Monoclinic Ca2RuAsO6 from first principles

This crystal was modelled from Ca2FeBiO6 (C2/m) by replacing Fe by Ru, then replacing Bi by As.

Structure relaxed by r2SCAN in the program VASP. Relaxed separately: PBEsol (VASP) and the machine-learned potential MACE-MPA-0.

Computing times, on virtual CPUs of a shared Intel Xeon server
Method | k-points | One run
r2SCAN (VASP) | 6×6×6 | not given
r2SCAN (GPAW) | 6×6×6 | 5.7 min on 8 CPUs
PBEsol (VASP) | 6×6×6 | not given
MS-PBEl (VASP) | 6×6×6 | not given
HSE06 (VASP) | 6×6×6 | not given
MACE-MPA-0 | n/a | under 1 s on 1 CPU
One run is the wall time to compute the 10-atom cell from scratch, at fixed geometry with those k-points, plus any analysis of its bands, orbitals and charges, which differs between methods. HSE06 (VASP) takes its exact exchange from every second k-point along each axis.

r2SCAN tends to overstate a metal's moments. r2SCAN often misses the gap of magnetic compounds like this one. Bulk Ca2RuAsO6 was computed with parallel spins. At its relaxed geometry under PBEsol, one antiparallel start ends within 15 meV per magnetic atom, so the true order is left open.

The crystal is monoclinic (C2/m). Its primitive cell in POSCAR format:
Ca2RuAsO6
1.0
4.7375 -2.6591 -0.0249
4.7375 2.6591 -0.0249
-3.1416 0 4.4008
O Ca Ru As
6 2 1 1
Direct
0.2292 0.2292 0.1371
0.7708 0.7708 0.8629
0.8149 0.2966 0.2934
0.1851 0.7034 0.7066
0.7034 0.1851 0.7066
0.2966 0.8149 0.2934
0.252 0.252 0.7408
0.748 0.748 0.2592
0.5 0.5 0.5
0 0 0

Formation energy (eV/atom): r2SCAN gives −2.106, PBEsol gives −1.971, MACE-MPA-0 gives −1.988
Spin moment per atom (μB): r2SCAN gives 0.10, PBEsol gives 0.09
Volume per atom (Å³): r2SCAN gives 11.05, PBEsol gives 10.98, MACE-MPA-0 gives 11.52
Bulk modulus (GPa): MACE-MPA-0 gives 156

It has no band gap in r2SCAN, and the states at the Fermi level are mainly Ru d. PBEsol+DMFT in the program w2dynamics has no result, as its self-consistent loop didn't settle.

At 0 K, MACE-MPA-0 finds it unstable, with imaginary vibration in a supercell of 80 atoms (down to 124i cm⁻¹).